Relaxed structures: FeCoNi

Biaxial strain was applied to FeCoNi in the (001) plane. Positive strain is tensile. Indices refer to the conventional cell of the ordered crystal (Imm2). The atoms and the rest of the lattice relaxed, so that the only stress is the imposed one.

FeCoNi (Imm2), spin-polarized, relaxed in PBE (VASP):
{"group": "Imm2", "cell": {"a": 2.474, "b": 3.577, "c": 7.574}, "sites": [["Co", "2a", 0, 0, 0.6659], ["Fe", "2a", 0, 0, 0.3328], ["Ni", "2a", 0, 0, 0.0012]]}

FeCoNi (Imm2), +1% biaxial strain in the (001) plane, spin-polarized, relaxed in PBE (VASP):
{"group": "Imm2", "cell": {"a": 2.499, "b": 3.613, "c": 7.524}, "sites": [["Co", "2a", 0, 0, 0.6658], ["Fe", "2a", 0, 0, 0.3329], ["Ni", "2a", 0, 0, 0.0013]]}

FeCoNi (Imm2), +2% biaxial strain in the (001) plane, spin-polarized, relaxed in PBE (VASP):
{"group": "Imm2", "cell": {"a": 2.523, "b": 3.648, "c": 7.478}, "sites": [["Co", "2a", 0, 0, 0.6657], ["Fe", "2a", 0, 0, 0.333], ["Ni", "2a", 0, 0, 0.0013]]}

FeCoNi (Imm2), +3% biaxial strain in the (001) plane, spin-polarized, relaxed in PBE (VASP):
{"group": "Imm2", "cell": {"a": 2.548, "b": 3.684, "c": 7.436}, "sites": [["Co", "2a", 0, 0, 0.6656], ["Fe", "2a", 0, 0, 0.3331], ["Ni", "2a", 0, 0, 0.0013]]}

FeCoNi (Imm2), +3% biaxial strain in the (001) plane, other dimensions held, spin-polarized, relaxed in PBE (VASP):
{"group": "Imm2", "cell": {"a": 2.548, "b": 3.684, "c": 7.575}, "sites": [["Co", "2a", 0, 0, 0.6656], ["Fe", "2a", 0, 0, 0.333], ["Ni", "2a", 0, 0, 0.0014]]}
